Relaxed structures: WGe2SiO8

One point defect at a time was put into WGe2SiO8: O vacancy (site 2 of 4); O vacancy (site 3 of 4). The perfect cell has 24 atoms. Its lattice was held, and the atoms relaxed.

A neutral O vacancy (site 2 of 4) in WGe2SiO8 (Cmm2), 24-atom cell, relaxed in PBEsol:
23
Lattice="6.1954 0 0 0 -6.2705 0 -3.0977 3.1353 -5.9801" pbc="T T T"
O 3.095 -1.16 -5.958
O 3.095 1.16 -5.958
Ge 0.026 0 -5.94
O 0.171 -1.948 -5.76
O 0.171 1.948 -5.76
Ge 2.956 -3.135 -5.746
Si 3.064 0 -4.603
O -1.66 -3.135 -4.538
O -1.271 0 -4.504
O 1.258 0 -4.494
Si 0.005 -3.135 -4.418
O 3.036 -1.27 -3.366
O 3.036 1.27 -3.366
W 3.078 -3.135 -3.124
O 0.027 -4.321 -3.02
O 0.027 -1.95 -3.02
W -0.037 0 -2.958
O 1.897 -3.135 -1.518
O 4.287 -3.135 -1.546
O 4.942 0 -1.522
Ge 0.011 -3.135 -1.444
O 1.108 0 -1.366
Ge 3.037 0 -1.259

A neutral O vacancy (site 3 of 4) in WGe2SiO8 (Cmm2), 24-atom cell, relaxed in PBEsol:
23
Lattice="6.1954 0 0 0 -6.2705 0 -3.0977 3.1353 -5.9801" pbc="T T T"
Ge 3.098 -2.982 -5.854
O 0 -2.063 -5.947
Ge 0 -0.149 -5.93
O 3.098 -1.155 -5.83
O 3.098 1.238 -5.733
Si 0 -3.306 -4.742
O -1.739 -3.098 -4.468
O 1.739 -3.098 -4.468
Si 3.098 -0.053 -4.535
O -1.25 -0.115 -4.438
O 1.25 -0.115 -4.438
O 0 -4.253 -3.251
O 3.098 -1.234 -3.073
O 3.098 1.15 -3.125
W 0 0.228 -2.963
W 3.098 -3.191 -2.945
Ge 0 -2.548 -1.534
Ge 3.098 -0.068 -1.523
O 1.204 0.002 -1.461
O 4.992 0.002 -1.461
O 1.878 -3.213 -1.438
O 4.318 -3.213 -1.438
O 3.098 -1.305 -0.001
